Relaxed structures: Cu3Si

In Cu3Si, every Cu atom was replaced by Zn, Ag or Au. Each began in the structure of Cu3Si, and the atoms and the lattice relaxed within its symmetry.

Cu3Si (Pmm2), relaxed in PBEsol (our DFT code):
{"group": "Pmm2", "cell": {"a": 2.641, "b": 4.028, "c": 4.37}, "sites": [["Cu", "1a", 0, 0, 0.9985], ["Cu", "1b", 0, 0.5, 0.3366], ["Cu", "1c", 0.5, 0, 0.5062], ["Si", "1d", 0.5, 0.5, 0.8383]]}

Cu3Si (Pmm2), relaxed in r2SCAN (VASP):
{"group": "Pmm2", "cell": {"a": 2.642, "b": 4.042, "c": 4.39}, "sites": [["Cu", "1a", 0, 0, 0.9981], ["Cu", "1b", 0, 0.5, 0.3365], ["Cu", "1c", 0.5, 0, 0.5068], ["Si", "1d", 0.5, 0.5, 0.8381]]}

Cu3Si (Pmm2), relaxed in HISS (our DFT code):
{"group": "Pmm2", "cell": {"a": 2.67, "b": 4.068, "c": 4.41}, "sites": [["Cu", "1a", 0, 0, 0.9956], ["Cu", "1b", 0, 0.5, 0.3367], ["Cu", "1c", 0.5, 0, 0.5079], ["Si", "1d", 0.5, 0.5, 0.8394]]}

Cu3Si (Pmm2), relaxed in HSE06 (our DFT code):
{"group": "Pmm2", "cell": {"a": 2.681, "b": 4.079, "c": 4.427}, "sites": [["Cu", "1a", 0, 0, 0.9968], ["Cu", "1b", 0, 0.5, 0.3365], ["Cu", "1c", 0.5, 0, 0.5076], ["Si", "1d", 0.5, 0.5, 0.8387]]}

Zn3Si (Pmm2), unstable to distortion according to a learned potential, relaxed in r2SCAN (VASP):
{"group": "Pmm2", "cell": {"a": 2.82, "b": 4.808, "c": 4.427}, "sites": [["Si", "1d", 0.5, 0.5, 0.8119], ["Zn", "1a", 0, 0, 0.0267], ["Zn", "1b", 0, 0.5, 0.3143], ["Zn", "1c", 0.5, 0, 0.5268]]}

Zn3Si (Pmm2), unstable to distortion according to a learned potential, relaxed in HISS (our DFT code):
{"group": "Pmm2", "cell": {"a": 2.896, "b": 4.844, "c": 4.396}, "sites": [["Si", "1d", 0.5, 0.5, 0.8167], ["Zn", "1a", 0, 0, 0.0197], ["Zn", "1b", 0, 0.5, 0.3183], ["Zn", "1c", 0.5, 0, 0.5249]]}

Zn3Si (Pmm2), unstable to distortion according to a learned potential, relaxed in HSE06 (our DFT code):
{"group": "Pmm2", "cell": {"a": 2.924, "b": 4.873, "c": 4.403}, "sites": [["Si", "1d", 0.5, 0.5, 0.8144], ["Zn", "1a", 0, 0, 0.022], ["Zn", "1b", 0, 0.5, 0.3164], ["Zn", "1c", 0.5, 0, 0.5268]]}

Ag3Si (Pmm2), unstable to distortion according to a learned potential, relaxed in r2SCAN (VASP):
{"group": "Pmm2", "cell": {"a": 2.875, "b": 4.575, "c": 5.096}, "sites": [["Ag", "1a", 0, 0, 0.0048], ["Ag", "1b", 0, 0.5, 0.3305], ["Ag", "1c", 0.5, 0, 0.518], ["Si", "1d", 0.5, 0.5, 0.8263]]}

Ag3Si (Pmm2), unstable to distortion according to a learned potential, relaxed in HISS (our DFT code):
{"group": "Pmm2", "cell": {"a": 2.876, "b": 4.562, "c": 5.164}, "sites": [["Ag", "1a", 0, 0, 0.0046], ["Ag", "1b", 0, 0.5, 0.3278], ["Ag", "1c", 0.5, 0, 0.522], ["Si", "1d", 0.5, 0.5, 0.8252]]}

Ag3Si (Pmm2), unstable to distortion according to a learned potential, relaxed in HSE06 (our DFT code):
{"group": "Pmm2", "cell": {"a": 2.884, "b": 4.57, "c": 5.154}, "sites": [["Ag", "1a", 0, 0, 0.0045], ["Ag", "1b", 0, 0.5, 0.3287], ["Ag", "1c", 0.5, 0, 0.5208], ["Si", "1d", 0.5, 0.5, 0.8256]]}

Au3Si (Pmm2), unstable to distortion according to a learned potential, relaxed in PBEsol (our DFT code):
{"group": "Pmm2", "cell": {"a": 3.146, "b": 4.065, "c": 5.289}, "sites": [["Au", "1a", 0, 0, 0.9778], ["Au", "1b", 0, 0.5, 0.3289], ["Au", "1c", 0.5, 0, 0.5271], ["Si", "1d", 0.5, 0.5, 0.8459]]}

Au3Si (Pmm2), unstable to distortion according to a learned potential, relaxed in HISS (our DFT code):
{"group": "Pmm2", "cell": {"a": 3.039, "b": 4.188, "c": 5.372}, "sites": [["Au", "1a", 0, 0, 0.9851], ["Au", "1b", 0, 0.5, 0.3248], ["Au", "1c", 0.5, 0, 0.531], ["Si", "1d", 0.5, 0.5, 0.8387]]}

Au3Si (Pmm2), unstable to distortion according to a learned potential, relaxed in HSE06 (our DFT code):
{"group": "Pmm2", "cell": {"a": 3.184, "b": 3.987, "c": 5.509}, "sites": [["Au", "1a", 0, 0, 0.9748], ["Au", "1b", 0, 0.5, 0.3241], ["Au", "1c", 0.5, 0, 0.5365], ["Si", "1d", 0.5, 0.5, 0.8443]]}

Zn3Si (Pmm2), held on the lattice of Cu3Si, relaxed in PBEsol (our DFT code):
{"group": "Pmm2", "cell": {"a": 2.641, "b": 4.028, "c": 4.37}, "sites": [["Si", "1d", 0.5, 0.5, 0.8341], ["Zn", "1a", 0, 0, 0.0055], ["Zn", "1b", 0, 0.5, 0.3369], ["Zn", "1c", 0.5, 0, 0.5032]]}

Zn3Si (Pmm2), held on the lattice of Cu3Si, relaxed in r2SCAN (VASP):
{"group": "Pmm2", "cell": {"a": 2.642, "b": 4.042, "c": 4.39}, "sites": [["Si", "1d", 0.5, 0.5, 0.8337], ["Zn", "1a", 0, 0, 0.0052], ["Zn", "1b", 0, 0.5, 0.3365], ["Zn", "1c", 0.5, 0, 0.5042]]}

Zn3Si (Pmm2), held on the lattice of Cu3Si, relaxed in HISS (our DFT code):
{"group": "Pmm2", "cell": {"a": 2.671, "b": 4.069, "c": 4.409}, "sites": [["Si", "1d", 0.5, 0.5, 0.833], ["Zn", "1a", 0, 0, 0.0056], ["Zn", "1b", 0, 0.5, 0.3359], ["Zn", "1c", 0.5, 0, 0.5051]]}

Zn3Si (Pmm2), held on the lattice of Cu3Si, relaxed in HSE06 (our DFT code):
{"group": "Pmm2", "cell": {"a": 2.681, "b": 4.079, "c": 4.427}, "sites": [["Si", "1d", 0.5, 0.5, 0.8332], ["Zn", "1a", 0, 0, 0.0054], ["Zn", "1b", 0, 0.5, 0.3363], ["Zn", "1c", 0.5, 0, 0.5048]]}
